Relaxed structures: InAlB4N6

In InAlB4N6, one B atom in 12 (site 2 of 4) was replaced by Si, Zn or Ge. All runs used one cell of 36 atoms, in which the atoms and the lattice relaxed.

Si substituting for B (site 2 of 4) in InAlB4N6 (Cm), 1 in 12, spin-polarized, relaxed in PBEsol (VASP):
36
Lattice="-1.6657 0 6.5333 5.3742 -4.1517 0.0554 5.3742 4.1517 0.0554" pbc="T T T"
N 2.263 0 0.474
N 7.61 -1.382 0.555
N 7.61 1.382 0.555
N 5.532 -2.798 1.374
N 5.536 0 1.407
N 5.532 2.798 1.374
B 0.964 0 1.545
B 6.315 -1.413 1.582
B 6.315 1.413 1.582
Al 3.712 -2.715 1.887
Al 3.694 0 1.912
Al 3.712 2.715 1.887
N 1.243 0 3.12
N 9.051 0 3.133
N 6.565 -1.478 3.152
N 3.593 -1.38 3.15
N 3.593 1.38 3.15
N 6.565 1.478 3.152
B 2.011 -1.335 3.666
Si 7.371 0 3.729
B 2.011 1.335 3.666
B -0.269 0 3.927
B 5.004 -1.407 4.008
B 5.004 1.407 4.008
N 5.066 -2.784 4.842
N 5.066 2.784 4.842
N 5.089 0 4.855
N 1.957 -1.377 5.161
N 1.957 1.377 5.161
N 7.384 0 5.425
In 3.339 -2.701 5.917
In 3.305 0 5.923
In 3.339 2.701 5.917
B 0.722 -1.367 6.008
B 0.722 1.367 6.008
B 6.068 0 6.162

Zn substituting for B (site 2 of 4) in InAlB4N6 (Cm), 1 in 12, spin-polarized, relaxed in PBEsol (VASP):
36
Lattice="-1.7467 0 6.4705 5.4439 -4.1902 0.0067 5.4439 4.1902 0.0067" pbc="T T T"
N 7.687 -1.414 0.548
N 2.289 0 0.479
N 7.687 1.414 0.548
N 5.554 -2.805 1.213
N 5.554 2.805 1.213
N 5.531 0 1.312
B 6.345 -1.465 1.522
B 0.921 0 1.479
B 6.345 1.465 1.522
Al 3.758 -2.79 1.852
Al 3.706 0 1.911
Al 3.758 2.79 1.852
N 9.364 0 2.992
N 6.513 -1.605 3.056
N 3.576 -1.418 3.066
N 1.225 0 3.065
N 3.576 1.418 3.066
N 6.513 1.605 3.056
B 1.953 -1.359 3.586
Zn 7.473 0 3.564
B 1.953 1.359 3.586
B 5.128 -1.449 3.902
B -0.267 0 3.853
B 5.128 1.449 3.902
N 5.133 -2.807 4.771
N 5.139 0 4.761
N 5.133 2.807 4.771
N 1.947 -1.38 5.133
N 1.947 1.38 5.133
N 7.402 0 5.489
In 3.346 -2.766 5.68
In 3.346 0 5.745
In 3.346 2.766 5.68
B 0.678 -1.382 5.976
B 0.678 1.382 5.976
B 6.081 0 6.096

Ge substituting for B (site 2 of 4) in InAlB4N6 (Cm), 1 in 12, spin-polarized, relaxed in PBEsol (VASP):
36
Lattice="-1.6847 0 6.5492 5.3972 -4.1744 0.0458 5.3972 4.1744 0.0458" pbc="T T T"
N 2.276 0 0.471
N 7.634 -1.392 0.561
N 7.634 1.392 0.561
N 5.556 -2.815 1.352
N 5.553 0 1.406
N 5.556 2.815 1.352
B 0.963 0 1.538
B 6.331 -1.437 1.571
B 6.331 1.437 1.571
Al 3.741 -2.729 1.872
Al 3.708 0 1.919
Al 3.741 2.729 1.872
N 6.543 -1.547 3.137
N 3.592 -1.396 3.144
N 1.244 0 3.12
N 9.168 0 3.086
N 3.592 1.396 3.144
N 6.543 1.547 3.137
B 1.995 -1.33 3.665
Ge 7.392 0 3.735
B 1.995 1.33 3.665
B -0.272 0 3.926
B 5.019 -1.432 4.002
B 5.019 1.432 4.002
N 5.08 -2.806 4.845
N 5.08 2.806 4.845
N 5.118 0 4.852
N 1.95 -1.382 5.165
N 1.95 1.382 5.165
N 7.423 0 5.529
In 3.354 -2.697 5.915
In 3.318 0 5.917
In 3.354 2.697 5.915
B 0.715 -1.367 6.016
B 0.715 1.367 6.016
B 6.078 0 6.195
